Relaxed structures: SrPb5Te6

Biaxial strain was applied to SrPb5Te6 in the (010) plane. Positive strain is tensile. Indices refer to the conventional cell of the ordered crystal (C2/m). On the cubic axes of the simpler crystal in which Sr and Pb aren't told apart, (010) is of the type {110}. The atoms and the rest of the lattice relaxed, so that the only stress is the imposed one.

SrPb5Te6 (C2/m), +1.5% biaxial strain in the (010) plane, relaxed in r2SCAN:
{"group": "C2/m", "cell": {"a": 8.17, "b": 13.792, "c": 8.166, "beta": 109.46}, "sites": [["Pb", "2d", 0, 0.5, 0.5], ["Pb", "4g", 0, 0.3341, 0], ["Pb", "4h", 0, 0.1666, 0.5], ["Sr", "2a", 0, 0, 0], ["Te", "4i", 0.2457, 0.5, 0.2508], ["Te", "8j", 0.2471, 0.3315, 0.7475]]}

SrPb5Te6 (C2/m), +1.5% biaxial strain in the (010) plane, relaxed in PBEsol:
{"group": "C2/m", "cell": {"a": 8.055, "b": 13.59, "c": 8.051, "beta": 109.46}, "sites": [["Pb", "2d", 0, 0.5, 0.5], ["Pb", "4g", 0, 0.3334, 0], ["Pb", "4h", 0, 0.1654, 0.5], ["Sr", "2a", 0, 0, 0], ["Te", "4i", 0.2452, 0.5, 0.2509], ["Te", "8j", 0.2468, 0.3313, 0.7473]]}

SrPb5Te6 (C2/m), +1.5% biaxial strain in the (010) plane, relaxed in r2SCAN+rVV10:
{"group": "C2/m", "cell": {"a": 8.116, "b": 13.696, "c": 8.112, "beta": 109.46}, "sites": [["Pb", "2d", 0, 0.5, 0.5], ["Pb", "4g", 0, 0.3338, 0], ["Pb", "4h", 0, 0.1661, 0.5], ["Sr", "2a", 0, 0, 0], ["Te", "4i", 0.2457, 0.5, 0.2508], ["Te", "8j", 0.2471, 0.3315, 0.7475]]}

SrPb5Te6 (C2/m), +3% biaxial strain in the (010) plane, relaxed in r2SCAN:
{"group": "C2/m", "cell": {"a": 8.291, "b": 13.651, "c": 8.287, "beta": 109.46}, "sites": [["Pb", "2d", 0, 0.5, 0.5], ["Pb", "4g", 0, 0.3346, 0], ["Pb", "4h", 0, 0.167, 0.5], ["Sr", "2a", 0, 0, 0], ["Te", "4i", 0.245, 0.5, 0.2506], ["Te", "8j", 0.2469, 0.3316, 0.7473]]}

SrPb5Te6 (C2/m), +3% biaxial strain in the (010) plane, relaxed in PBEsol:
{"group": "C2/m", "cell": {"a": 8.174, "b": 13.444, "c": 8.17, "beta": 109.46}, "sites": [["Pb", "2d", 0, 0.5, 0.5], ["Pb", "4g", 0, 0.3337, 0], ["Pb", "4h", 0, 0.1655, 0.5], ["Sr", "2a", 0, 0, 0], ["Te", "4i", 0.2445, 0.5, 0.2512], ["Te", "8j", 0.2467, 0.3315, 0.7472]]}

SrPb5Te6 (C2/m), +3% biaxial strain in the (010) plane, relaxed in r2SCAN+rVV10:
{"group": "C2/m", "cell": {"a": 8.236, "b": 13.554, "c": 8.232, "beta": 109.46}, "sites": [["Pb", "2d", 0, 0.5, 0.5], ["Pb", "4g", 0, 0.3342, 0], ["Pb", "4h", 0, 0.1664, 0.5], ["Sr", "2a", 0, 0, 0], ["Te", "4i", 0.2451, 0.5, 0.2509], ["Te", "8j", 0.2469, 0.3316, 0.7473]]}

SrPb5Te6 (C2/m), +4.5% biaxial strain in the (010) plane, relaxed in r2SCAN:
{"group": "C2/m", "cell": {"a": 8.412, "b": 13.518, "c": 8.407, "beta": 109.46}, "sites": [["Pb", "2d", 0, 0.5, 0.5], ["Pb", "4g", 0, 0.3352, 0], ["Pb", "4h", 0, 0.1675, 0.5], ["Sr", "2a", 0, 0, 0], ["Te", "4i", 0.244, 0.5, 0.2501], ["Te", "8j", 0.2465, 0.3318, 0.7468]]}

SrPb5Te6 (C2/m), +4.5% biaxial strain in the (010) plane, relaxed in PBEsol:
{"group": "C2/m", "cell": {"a": 8.293, "b": 13.302, "c": 8.289, "beta": 109.46}, "sites": [["Pb", "2d", 0, 0.5, 0.5], ["Pb", "4g", 0, 0.3341, 0], ["Pb", "4h", 0, 0.1658, 0.5], ["Sr", "2a", 0, 0, 0], ["Te", "4i", 0.2437, 0.5, 0.2515], ["Te", "8j", 0.2465, 0.3316, 0.747]]}

SrPb5Te6 (C2/m), +4.5% biaxial strain in the (010) plane, relaxed in r2SCAN+rVV10:
{"group": "C2/m", "cell": {"a": 8.356, "b": 13.417, "c": 8.352, "beta": 109.46}, "sites": [["Pb", "2d", 0, 0.5, 0.5], ["Pb", "4g", 0, 0.3346, 0], ["Pb", "4h", 0, 0.1667, 0.5], ["Sr", "2a", 0, 0, 0], ["Te", "4i", 0.2443, 0.5, 0.2507], ["Te", "8j", 0.2467, 0.3317, 0.747]]}

SrPb5Te6 (C2/m), +4.5% biaxial strain in the (010) plane, other dimensions held, relaxed in r2SCAN:
{"group": "C2/m", "cell": {"a": 8.412, "b": 13.937, "c": 8.407, "beta": 109.46}, "sites": [["Pb", "2d", 0, 0.5, 0.5], ["Pb", "4g", 0, 0.3376, 0], ["Pb", "4h", 0, 0.1706, 0.5], ["Sr", "2a", 0, 0, 0], ["Te", "4i", 0.243, 0.5, 0.248], ["Te", "8j", 0.2458, 0.3317, 0.7459]]}

SrPb5Te6 (C2/m), +4.5% biaxial strain in the (010) plane, other dimensions held, relaxed in PBEsol:
{"group": "C2/m", "cell": {"a": 8.293, "b": 13.741, "c": 8.289, "beta": 109.46}, "sites": [["Pb", "2d", 0, 0.5, 0.5], ["Pb", "4g", 0, 0.3346, 0], ["Pb", "4h", 0, 0.1667, 0.5], ["Sr", "2a", 0, 0, 0], ["Te", "4i", 0.2441, 0.5, 0.2513], ["Te", "8j", 0.2463, 0.3312, 0.7468]]}

SrPb5Te6 (C2/m), +4.5% biaxial strain in the (010) plane, other dimensions held, relaxed in r2SCAN+rVV10:
{"group": "C2/m", "cell": {"a": 8.356, "b": 13.844, "c": 8.352, "beta": 109.46}, "sites": [["Pb", "2d", 0, 0.5, 0.5], ["Pb", "4g", 0, 0.3357, 0], ["Pb", "4h", 0, 0.1683, 0.5], ["Sr", "2a", 0, 0, 0], ["Te", "4i", 0.2443, 0.5, 0.25], ["Te", "8j", 0.2464, 0.3315, 0.7467]]}
